Relaxed structures: HfVS4

In HfVS4, a fraction x of the Hf atoms was replaced by Zr. Every composition used one cell of 12 atoms with 2 of these sites, and the atoms and the lattice relaxed.

HfVS4 (P2/m), spin-polarized, relaxed in PBE+D3(BJ) (VASP):
{"group": "P2/m", "cell": {"a": 5.584, "b": 3.407, "c": 5.92, "beta": 90.12}, "sites": [["Hf", "1a", 0, 0, 0], ["S", "2m", 0.254, 0, 0.3502], ["S", "2n", 0.2657, 0.5, 0.8189], ["V", "1f", 0, 0.5, 0.5]]}
